Computed properties of YHF (F-43m)

This crystal was built from ScHF (F-43m; itself made from TiH2 by substitution) by replacing Sc by Y.

Structure relaxed by PBE in our DFT code. Relaxed separately: the machine-learned potential SevenNet-0 and LDA (Quantum ESPRESSO).

Computing times, on virtual CPUs of a shared Intel Xeon (Granite Rapids) server
Method | k-points | One run
PBE (our DFT code) | 13×13×13 | 10 s on 1 CPU
LDA (Quantum ESPRESSO) | 13×13×13 | not given
rSCAN (VASP) | 13×13×13 | not given
SevenNet-0 | n/a | under 1 s on 1 CPU
One run is the wall time to compute the 3-atom cell from scratch, at fixed geometry with those k-points, plus any analysis of its bands, orbitals and charges, which differs between methods.

A machine-learned potential finds that this structure, once disturbed, distorts and gains at least 43 meV per atom. The density of states is a broadened average over interpolated bands, and can be 20% or more from the value at the Fermi level itself. The Fermi velocity is from interpolated bands, which at times puts it 10 to 20% too low.

Property | Method and value
Formation energy (eV/atom) | PBE gives −1.936, SevenNet-0 gives −1.946
Volume per atom (Å³) | PBE gives 13.29, SevenNet-0 gives 13.93, LDA gives 12.33
Bulk modulus (GPa) | PBE gives 89
Density of states at E_F (states/eV per atom) | PBE gives 0.43, LDA gives 0.40
Shear modulus (GPa) | PBE gives 36
Debye temperature from elasticity (K) | PBE gives 396
Highest phonon at Γ (cm⁻¹) | PBE gives 922, SevenNet-0 gives 494
Mean Fermi velocity (10⁵ m/s) | PBE gives 4.3, LDA gives 4.5

It has no band gap in PBE, and the states at the Fermi level are mainly Y d.

At 0 K, PBE finds no imaginary vibration at the zone centre, though SevenNet-0 finds almost no stiffness against one strain.

The crystal is cubic (F-43m). Its primitive cell in extended XYZ format, in Å:
3
Lattice="0 2.7116 2.7116 2.7116 0 2.7116 2.7116 2.7116 0" pbc="T T T"
H 4.067 4.067 4.067
F 1.356 1.356 1.356
Y 0 0 0